Relaxed structures: InGaO3

A uniaxial stress strained InGaO3 along [0001]. Positive strain is tensile. Indices refer to the conventional cell of the ordered crystal (P63/mmc). The atoms and the rest of the lattice relaxed, so that the only stress is the imposed one.

InGaO3 (P63/mmc), relaxed in PBE (GPAW):
{"group": "P6_3/mmc", "cell": {"a": 3.385, "c": 12.211}, "sites": [["Ga", "2c", "1/3", "2/3", 0.25], ["In", "2a", 0, 0, 0], ["O", "2b", 0, 0, 0.25], ["O", "4f", "1/3", "2/3", 0.0859]]}

InGaO3 (P63/mmc), +0.5% uniaxial strain along [0001], relaxed in PBEsol (VASP):
{"group": "P6_3/mmc", "cell": {"a": 3.324, "c": 12.124}, "sites": [["Ga", "2c", "1/3", "2/3", 0.25], ["In", "2a", 0, 0, 0], ["O", "2b", 0, 0, 0.25], ["O", "4f", "1/3", "2/3", 0.0875]]}

InGaO3 (P63/mmc), +0.5% uniaxial strain along [0001], relaxed in PBE (GPAW):
{"group": "P6_3/mmc", "cell": {"a": 3.38, "c": 12.273}, "sites": [["Ga", "2c", "1/3", "2/3", 0.25], ["In", "2a", 0, 0, 0], ["O", "2b", 0, 0, 0.25], ["O", "4f", "1/3", "2/3", 0.0861]]}

InGaO3 (P63/mmc), +1% uniaxial strain along [0001], relaxed in PBEsol (VASP):
{"group": "P6_3/mmc", "cell": {"a": 3.319, "c": 12.184}, "sites": [["Ga", "2c", "1/3", "2/3", 0.25], ["In", "2a", 0, 0, 0], ["O", "2b", 0, 0, 0.25], ["O", "4f", "1/3", "2/3", 0.0877]]}

InGaO3 (P63/mmc), +1% uniaxial strain along [0001], relaxed in PBE (GPAW):
{"group": "P6_3/mmc", "cell": {"a": 3.376, "c": 12.334}, "sites": [["Ga", "2c", "1/3", "2/3", 0.25], ["In", "2a", 0, 0, 0], ["O", "2b", 0, 0, 0.25], ["O", "4f", "1/3", "2/3", 0.0864]]}

InGaO3 (P63/mmc), +1.5% uniaxial strain along [0001], relaxed in PBEsol (VASP):
{"group": "P6_3/mmc", "cell": {"a": 3.314, "c": 12.244}, "sites": [["Ga", "2c", "1/3", "2/3", 0.25], ["In", "2a", 0, 0, 0], ["O", "2b", 0, 0, 0.25], ["O", "4f", "1/3", "2/3", 0.0879]]}

InGaO3 (P63/mmc), +1.5% uniaxial strain along [0001], relaxed in PBE (GPAW):
{"group": "P6_3/mmc", "cell": {"a": 3.371, "c": 12.395}, "sites": [["Ga", "2c", "1/3", "2/3", 0.25], ["In", "2a", 0, 0, 0], ["O", "2b", 0, 0, 0.25], ["O", "4f", "1/3", "2/3", 0.0866]]}

InGaO3 (P63/mmc), +1.5% uniaxial strain along [0001], other dimensions held, relaxed in PBEsol (VASP):
{"group": "P6_3/mmc", "cell": {"a": 3.329, "c": 12.244}, "sites": [["Ga", "2c", "1/3", "2/3", 0.25], ["In", "2a", 0, 0, 0], ["O", "2b", 0, 0, 0.25], ["O", "4f", "1/3", "2/3", 0.0877]]}

InGaO3 (P63/mmc), +1.5% uniaxial strain along [0001], other dimensions held, relaxed in PBE (GPAW):
{"group": "P6_3/mmc", "cell": {"a": 3.385, "c": 12.395}, "sites": [["Ga", "2c", "1/3", "2/3", 0.25], ["In", "2a", 0, 0, 0], ["O", "2b", 0, 0, 0.25], ["O", "4f", "1/3", "2/3", 0.0864]]}
